Crystal record: SrY4Se5 (C2/m)

The starting structure is a calculated one from the Alexandria database (agm006126767).

Method
r2SCAN: meta-GGA DFT (our DFT code), gave the structure
PBEsol: plane-wave DFT (our DFT code), relaxed for itself
PET-OMat-S: machine-learned potential, relaxed for itself

Computing times, on virtual CPUs of a shared AMD EPYC server
Method | k-points | One run
r2SCAN (our DFT code) | 8×8×8 | 1.7 min on 2 CPUs
r2SCAN (VASP) | 8×8×8 | not given
PBEsol (our DFT code) | 8×8×8 | 82 s on 2 CPUs
r2SCAN+SOC (our DFT code) | 8×8×8 | 5.1 min on 8 CPUs
HSE06 (our DFT code) | 8×8×8 | 2.4 min on 16 CPUs
HSEsol (our DFT code) | 8×8×8 | 77 s on 16 CPUs
PET-OMat-S | n/a | under 1 s on 1 CPU
One run is the wall time to compute the 10-atom cell from scratch, at fixed geometry with those k-points, plus any analysis of its bands, orbitals and charges, which differs between methods.

The density of states is a broadened average over interpolated bands, and can be 20% or more from the value at the Fermi level itself.

Structure
Monoclinic, C2/m (No. 12), with a = 13.733 Å, b = 4.129 Å, c = 10.136 Å, β = 119.5°
Se 2c (0, 0, 1/2), 4i (0.2008, 0, 0.3102), 4i (0.3896, 0, 0.1010)
Sr 2a (0, 0, 0)
Y 4i (0.1955, 0, 0.7835), 4i (0.5933, 0, 0.4039)

Properties
Property | Method and value
Formation energy (eV/atom) | r2SCAN gives −2.078, PBEsol gives −1.888, PET-OMat-S gives −1.814
Volume per atom (Å³) | r2SCAN gives 25.02, PBEsol gives 24.06, PET-OMat-S gives 25.25
Bulk modulus (GPa) | PET-OMat-S gives 64
Density of states at E_F (states/eV per atom) | r2SCAN gives 0.40, PBEsol gives 0.42
Highest phonon at Γ (cm⁻¹) | PBEsol gives 219, PET-OMat-S gives 224

It has no band gap in r2SCAN, and the states at the Fermi level are mainly Y d. It has none in HSE06 or HSEsol either.

Stability
At 0 K, PBEsol finds no imaginary vibration at the zone centre.